Orthorhombic Mg2ZnCu2O5 from first principles

This crystal was modelled from Mg2Zn3O5 (Imm2; itself made from ZnO by substitution) by replacing 66.7% of the Zn by Cd in an ordered pattern, then replacing Cd by Cu.

We optimised the atoms and lattice with plane-wave r2SCAN in our DFT code, keeping the symmetry. For comparison we relaxed it with PBEsol (Quantum ESPRESSO) and the machine-learned potential MACE-MPA-0.

Computing times, on virtual CPUs of a shared AMD EPYC server
Method | k-points | One run
r2SCAN (our DFT code) | 9×9×9 | 2.5 min on 2 CPUs
r2SCAN (VASP) | 9×9×9 | not given
PBEsol (Quantum ESPRESSO) | 9×9×9 | not given
TM (VASP) | 9×9×9 | not given
r2SCAN+rVV10 (our DFT code) | 9×9×9 | 80 s on 2 CPUs
HSE06 (our DFT code) | 9×9×9 | 3.5 min on 16 CPUs
MACE-MPA-0 | n/a | under 1 s on 1 CPU
PBEsol+DMFT (w2dynamics) | 12×12×12 | not given
One run is the wall time to compute the 10-atom cell from scratch, at fixed geometry with those k-points, plus any analysis of its bands, orbitals and charges, which differs between methods. DMFT's k-points and times are for primitive cells, which can have fewer atoms, and one run covers its bands and all the iterations of its loop.

r2SCAN often misses the gap of magnetic compounds like this one. The density of states is a broadened average over interpolated bands, and can be 20% or more from the value at the Fermi level itself. The spins were started parallel, and another order may lie lower.

The crystal is orthorhombic, Imm2 (No. 44), with a = 3.166 Å, b = 15.595 Å, c = 4.705 Å. Its sites are O 4d (0, 0.1022, 0.748), 2b (1/2, 0, 0.233), 4d (0, 0.3005, 0.756); Mg 4d (0, 0.2005, 0.012); Cu 4d (0, 0.4039, 0.999); Zn 2a (0, 0, 0.986).

Property | r2SCAN | PBEsol | MACE-MPA-0
Formation energy (eV/atom) | −1.625 | −1.471 | n/a
Spin moment per atom (μB) | 0.20 | 0.20 | n/a
Volume per atom (Å³) | 11.61 | 11.60 | 12.17
Bulk modulus (GPa) | n/a | n/a | 115
Density of states at E_F (states/eV per atom) | 0.24 | 0.46 | n/a

It has no band gap in r2SCAN, and the states at the Fermi level are mainly Cu d and O p. The hybrid HISS in our DFT code has no result, as its relaxation didn't settle in 14 steps. Dynamical mean-field theory (PBEsol+DMFT in w2dynamics; U = 9.4 eV and J = 0.98 eV on Cu d; a static U of 8 eV on O p) describes the paramagnet at 600 K. Such results depend on U and J, and a gap is typically 0.6 eV off. The paramagnet is an insulator, whose gap is set by a wide band with few states. It has a gap of about 3.6 eV and unscreened d moments of up to 0.9 μB.

At 0 K, MACE-MPA-0 finds no imaginary vibration in a supercell of 80 atoms.